Relaxed structures: CdB4Si

In CdB4Si, every Si atom was replaced by Ga, Ge or Sn. Each began in the structure of CdB4Si, and the atoms and the lattice relaxed within its symmetry.

CdB4Si (Pmmm), unstable to distortion according to a learned potential, relaxed in PBEsol (VASP):
{"group": "Pmmm", "cell": {"a": 3.068, "b": 3.661, "c": 5.337}, "sites": [["B", "2r", 0, 0.5, 0.3379], ["B", "2t", 0.5, 0.5, 0.1721], ["Cd", "1a", 0, 0, 0], ["Si", "1d", 0.5, 0, 0.5]]}

CdB4Ga (Pmmm), unstable to distortion according to a learned potential, relaxed in PBEsol (VASP):
{"group": "Pmmm", "cell": {"a": 3.099, "b": 3.664, "c": 5.391}, "sites": [["B", "2r", 0, 0.5, 0.3368], ["B", "2t", 0.5, 0.5, 0.1686], ["Cd", "1a", 0, 0, 0], ["Ga", "1d", 0.5, 0, 0.5]]}

CdB4Ge (Pmmm), unstable to distortion according to a learned potential, relaxed in r2SCAN (VASP):
{"group": "Pmmm", "cell": {"a": 3.105, "b": 3.846, "c": 5.408}, "sites": [["B", "2r", 0, 0.5, 0.3357], ["B", "2t", 0.5, 0.5, 0.1671], ["Cd", "1a", 0, 0, 0], ["Ge", "1d", 0.5, 0, 0.5]]}

CdB4Ge (Pmmm), unstable to distortion according to a learned potential, relaxed in PBEsol (VASP):
{"group": "Pmmm", "cell": {"a": 3.095, "b": 3.781, "c": 5.391}, "sites": [["B", "2r", 0, 0.5, 0.335], ["B", "2t", 0.5, 0.5, 0.1667], ["Cd", "1a", 0, 0, 0], ["Ge", "1d", 0.5, 0, 0.5]]}

CdB4Sn (Pmmm), relaxed in PBEsol (VASP):
{"group": "Pmmm", "cell": {"a": 3.139, "b": 3.987, "c": 5.465}, "sites": [["B", "2r", 0, 0.5, 0.3311], ["B", "2t", 0.5, 0.5, 0.1633], ["Cd", "1a", 0, 0, 0], ["Sn", "1d", 0.5, 0, 0.5]]}

CdB4Ge (Pmmm), held on the lattice of CdB4Si, relaxed in r2SCAN (VASP):
{"group": "Pmmm", "cell": {"a": 3.083, "b": 3.707, "c": 5.353}, "sites": [["B", "2r", 0, 0.5, 0.336], ["B", "2t", 0.5, 0.5, 0.1685], ["Cd", "1a", 0, 0, 0], ["Ge", "1d", 0.5, 0, 0.5]]}

CdB4Ge (Pmmm), held on the lattice of CdB4Si, relaxed in PBEsol (VASP):
{"group": "Pmmm", "cell": {"a": 3.068, "b": 3.661, "c": 5.338}, "sites": [["B", "2r", 0, 0.5, 0.3356], ["B", "2t", 0.5, 0.5, 0.1678], ["Cd", "1a", 0, 0, 0], ["Ge", "1d", 0.5, 0, 0.5]]}
